Relaxed structures: Fe3PtPdNi

In Fe3PtPdNi, one Fe atom in 18 (next to 4 Fe, 2 Ni, 2 Pd and 4 Pt) was replaced by Co or Ru. All runs used one cell of 36 atoms, in which the atoms and the lattice relaxed.

Fe3PtPdNi (Amm2), spin-polarized, relaxed in PBEsol:
{"group": "Amm2", "cell": {"a": 3.685, "b": 3.695, "c": 11.009}, "sites": [["Fe", "2a", 0, 0, 0.3396], ["Fe", "2a", 0, 0, 0.6608], ["Fe", "2a", 0, 0, 0.9998], ["Ni", "2b", 0.5, 0, 0.5003], ["Pd", "2b", 0.5, 0, 0.162], ["Pt", "2b", 0.5, 0, 0.8375]]}

Co substituting for Fe (next to 4 Fe, 2 Ni, 2 Pd and 4 Pt) in Fe3PtPdNi (Amm2), 1 in 18, spin-polarized, relaxed in PBEsol:
{"group": "Imm2", "cell": {"a": 7.373, "b": 11.077, "c": 10.999}, "sites": [["Co", "2a", 0, 0, 0.6606], ["Fe", "2a", 0, 0, 0.0008], ["Fe", "2a", 0, 0, 0.3375], ["Fe", "2b", 0, 0.5, 0.1609], ["Fe", "2b", 0, 0.5, 0.4992], ["Fe", "2b", 0, 0.5, 0.8398], ["Fe", "4d", 0, 0.1644, 0.5013], ["Fe", "4d", 0, 0.1657, 0.8379], ["Fe", "4d", 0, 0.1676, 0.1607], ["Fe", "4d", 0, 0.3336, 0.0007], ["Fe", "4d", 0, 0.3338, 0.6603], ["Fe", "4d", 0, 0.3338, 0.3385], ["Ni", "4c", 0.2489, 0, 0.5004], ["Ni", "8e", 0.25, 0.3332, 0.4997], ["Pd", "4c", 0.2492, 0, 0.8377], ["Pd", "8e", 0.25, 0.3332, 0.8382], ["Pt", "4c", 0.2498, 0.5, 0.6624], ["Pt", "8e", 0.2493, 0.1661, 0.6625]]}

Ru substituting for Fe (next to 4 Fe, 2 Ni, 2 Pd and 4 Pt) in Fe3PtPdNi (Amm2), 1 in 18, spin-polarized, relaxed in PBEsol:
{"group": "Imm2", "cell": {"a": 7.414, "b": 11.093, "c": 10.996}, "sites": [["Fe", "2a", 0, 0, 0.6619], ["Fe", "2a", 0, 0, 0.9996], ["Fe", "2b", 0, 0.5, 0.1611], ["Fe", "2b", 0, 0.5, 0.4995], ["Fe", "2b", 0, 0.5, 0.8395], ["Fe", "4d", 0, 0.1653, 0.839], ["Fe", "4d", 0, 0.1657, 0.1622], ["Fe", "4d", 0, 0.1668, 0.4991], ["Fe", "4d", 0, 0.3324, 0], ["Fe", "4d", 0, 0.3331, 0.6611], ["Fe", "4d", 0, 0.3341, 0.3393], ["Ni", "4c", 0.248, 0.5, 0.0001], ["Ni", "8e", 0.2498, 0.1662, 0.0004], ["Pd", "4c", 0.2476, 0.5, 0.6617], ["Pd", "8e", 0.2499, 0.3334, 0.1617], ["Pt", "4c", 0.2494, 0.5, 0.3374], ["Pt", "8e", 0.2467, 0.3318, 0.8377], ["Ru", "2a", 0, 0, 0.3396]]}
